Relaxed structures: ZnAl2Se3Te

In ZnAl2Se3Te, one Zn atom in 5 was replaced by Cu or Ag. All runs used one cell of 35 atoms, in which the atoms and the lattice relaxed.

Cu substituting for Zn in ZnAl2Se3Te (P1), 1 in 5, spin-polarized, relaxed in HSE06:
35
Lattice="-8.4637 -2.7401 5.5214 3.0942 -8.4828 5.5044 8.5721 3.0073 5.5516" pbc="T T T"
Cu 0.051 -0.037 0.07
Al -0.04 -2.799 2.638
Te 1.503 -1.158 3.953
Se -1.359 -4.211 4.078
Al 0.066 -5.478 5.538
Zn -2.75 -2.726 5.529
Zn 2.966 -2.718 5.507
Al 5.665 0.209 5.537
Se -1.235 -6.951 6.931
Se 4.438 -6.913 6.875
Se -4.227 -4.159 6.937
Se 1.48 -4.12 6.939
Se 7.053 1.616 6.903
Se -1.36 -1.203 6.96
Se 4.343 -1.216 6.954
Al -2.75 -5.568 8.197
Al 2.967 -5.55 8.187
Al 2.83 0.14 8.261
Te -1.104 -9.658 9.47
Te -1.224 -3.909 9.497
Te 4.502 -3.921 9.518
Se -4.09 -6.962 9.618
Se 1.628 -6.954 9.61
Se 7.325 -6.968 9.611
Te 10.235 -3.991 9.637
Se 1.506 -1.244 9.683
Al 3.058 -8.254 11.045
Al -2.641 -8.246 11.049
Zn 0.246 -5.462 11.041
Zn 5.943 -5.487 11.066
Al 2.943 -2.533 11.081
Se -1.234 -6.874 12.468
Se 4.459 -6.911 12.483
Se 1.604 -3.967 12.521
Al 0.214 -8.315 13.726

Cu substituting for Zn in ZnAl2Se3Te (P1), 1 in 5, spin-polarized, relaxed in PBEsol:
35
Lattice="-8.3162 -2.6945 5.4836 3.0598 -8.3433 5.4957 8.4432 2.942 5.5372" pbc="T T T"
Cu 0.048 -0.024 0.049
Al -0.04 -2.754 2.632
Te 1.544 -1.124 3.925
Se -1.383 -4.177 4.045
Se 4.119 1.455 4.071
Al 0.096 -5.4 5.499
Zn -2.682 -2.688 5.505
Zn 2.931 -2.687 5.494
Al 5.59 0.22 5.53
Se -1.163 -6.896 6.93
Se 4.43 -6.89 6.893
Se -4.172 -4.03 6.932
Se 1.45 -4.014 6.942
Se 6.942 1.648 6.915
Se 4.318 -1.26 6.951
Se -1.299 -1.241 6.95
Al 2.948 -5.482 8.149
Al -2.691 -5.482 8.157
Al 2.785 0.121 8.216
Te -1.008 -9.489 9.412
Te -1.132 -3.826 9.441
Se -4.063 -6.891 9.547
Te 4.494 -3.843 9.471
Se 1.57 -6.882 9.553
Te 10.144 -3.918 9.576
Se 1.425 -1.247 9.637
Al -2.583 -8.117 11.004
Al 3.031 -8.122 11.01
Zn 0.269 -5.383 10.999
Zn 5.877 -5.404 11.033
Al 2.908 -2.491 11.04
Se -1.227 -6.709 12.43
Se 4.383 -6.746 12.468
Se 1.631 -3.966 12.492
Al 0.238 -8.165 13.67

Cu substituting for Zn in ZnAl2Se3Te (P1), 1 in 5, spin-polarized, relaxed in r2SCAN:
35
Lattice="-8.4362 -2.7358 5.5275 3.0858 -8.451 5.522 8.5498 2.9905 5.5603" pbc="T T T"
Cu 0.043 -0.024 0.059
Al -0.041 -2.796 2.647
Te 1.512 -1.162 3.966
Se -1.365 -4.196 4.093
Al 0.07 -5.463 5.545
Zn -2.737 -2.72 5.54
Zn 2.956 -2.715 5.518
Al 5.649 0.209 5.553
Se -1.228 -6.94 6.944
Se 4.434 -6.91 6.892
Se -4.208 -4.135 6.949
Se 7.047 1.616 6.913
Se 1.482 -4.102 6.951
Se -1.355 -1.214 6.968
Se 4.331 -1.229 6.963
Al -2.741 -5.555 8.211
Al 2.962 -5.54 8.201
Al 2.82 0.129 8.27
Te -1.085 -9.634 9.495
Te -1.206 -3.905 9.52
Te 4.501 -3.917 9.542
Se -4.085 -6.945 9.635
Se 1.619 -6.936 9.631
Se 7.3 -6.942 9.637
Te 10.213 -3.978 9.651
Se 1.494 -1.236 9.714
Al -2.632 -8.219 11.072
Al 3.05 -8.227 11.073
Zn 0.249 -5.453 11.061
Zn 5.93 -5.472 11.09
Al 2.938 -2.529 11.105
Se 4.451 -6.879 12.508
Se -1.227 -6.843 12.485
Se 1.605 -3.975 12.538
Al 0.216 -8.284 13.753

Ag substituting for Zn in ZnAl2Se3Te (P1), 1 in 5, spin-polarized, relaxed in HSE06:
35
Lattice="-8.5119 -2.7392 5.5226 3.1156 -8.5177 5.4925 8.6208 3.0329 5.5661" pbc="T T T"
Al -0.078 -2.821 2.66
Te 1.484 -1.17 3.95
Se -1.392 -4.213 4.12
Zn -2.789 -2.708 5.546
Zn 2.971 -2.726 5.49
Al 5.709 0.198 5.54
Al 0.044 -5.483 5.551
Ag -8.392 -2.8 5.593
Se -1.237 -6.976 6.942
Se 1.509 -4.152 6.925
Se 4.367 -1.235 6.92
Se 4.579 -6.859 6.994
Se -4.257 -4.166 6.953
Se -1.391 -1.165 6.961
Se 6.995 1.574 7.006
Al -2.761 -5.577 8.193
Al 3.019 -5.536 8.207
Al 2.87 0.114 8.251
Te -1.154 -9.706 9.477
Te -1.229 -3.903 9.477
Se -4.116 -6.97 9.602
Se 7.412 -6.953 9.624
Se 1.661 -6.948 9.609
Te 4.552 -3.923 9.565
Te 10.234 -3.905 9.551
Se 1.576 -1.369 9.578
Al 3.08 -8.273 11.033
Al -2.667 -8.239 11.048
Zn 0.258 -5.452 11.017
Zn 5.993 -5.506 11.084
Al 2.986 -2.53 11.101
Se -1.241 -6.848 12.426
Se 4.507 -6.959 12.48
Se 1.58 -3.95 12.535
Al 0.19 -8.298 13.677

Ag substituting for Zn in ZnAl2Se3Te (P1), 1 in 5, spin-polarized, relaxed in PBEsol:
35
Lattice="-8.3553 -2.7046 5.4873 3.0762 -8.3876 5.4961 8.484 2.9622 5.5477" pbc="T T T"
Ag 0.059 -0.028 0.058
Al -0.074 -2.789 2.656
Te 1.523 -1.146 3.927
Se -1.407 -4.193 4.095
Se 4.164 1.48 4.086
Al 0.082 -5.441 5.514
Zn -2.702 -2.683 5.531
Zn 2.925 -2.712 5.484
Al 5.616 0.198 5.528
Se 1.472 -4.065 6.939
Se -4.196 -4.039 6.949
Se 4.338 -1.296 6.923
Se -1.174 -6.937 6.953
Se 4.578 -6.848 7.011
Se -1.323 -1.214 6.96
Se 6.855 1.588 7.033
Al -2.705 -5.501 8.158
Al 2.996 -5.487 8.172
Al 2.823 0.094 8.194
Te -1.047 -9.555 9.438
Te -1.132 -3.839 9.431
Se -4.086 -6.914 9.539
Te 4.541 -3.859 9.513
Te 10.135 -3.84 9.493
Se 1.495 -1.367 9.53
Se 1.603 -6.897 9.559
Al 3.049 -8.16 11.016
Al -2.601 -8.113 11.012
Zn 0.288 -5.39 10.989
Al 2.948 -2.486 11.048
Zn 5.922 -5.44 11.052
Se -1.223 -6.704 12.408
Se 4.429 -6.803 12.47
Se 1.619 -3.946 12.486
Al 0.221 -8.173 13.662

Ag substituting for Zn in ZnAl2Se3Te (P1), 1 in 5, spin-polarized, relaxed in r2SCAN:
35
Lattice="-8.487 -2.7468 5.5295 3.0991 -8.4974 5.5096 8.5968 3.0218 5.5652" pbc="T T T"
Ag 0.078 -0.041 0.075
Al -0.084 -2.828 2.669
Te 1.486 -1.178 3.956
Se -1.397 -4.211 4.137
Zn 2.95 -2.734 5.495
Al 5.677 0.189 5.542
Al 0.049 -5.492 5.558
Zn -2.768 -2.714 5.561
Se 1.502 -4.143 6.935
Se 4.348 -1.259 6.922
Se -1.238 -6.982 6.958
Se 4.573 -6.85 6.998
Se -4.241 -4.147 6.962
Se -1.384 -1.181 6.968
Se 6.96 1.563 7.018
Al -2.759 -5.575 8.204
Al 3.008 -5.53 8.217
Al 2.855 0.1 8.245
Te -1.142 -9.706 9.505
Te -1.216 -3.912 9.496
Se -4.117 -6.967 9.613
Se 1.646 -6.942 9.622
Se 7.366 -6.948 9.636
Te 4.548 -3.927 9.582
Te 10.209 -3.894 9.559
Se 1.563 -1.361 9.599
Zn 0.259 -5.454 11.033
Al 3.062 -8.261 11.058
Al -2.659 -8.215 11.066
Zn 5.974 -5.504 11.099
Al 2.976 -2.526 11.111
Se -1.232 -6.833 12.443
Se 4.492 -6.937 12.495
Se 1.577 -3.954 12.53
Al 0.189 -8.288 13.718
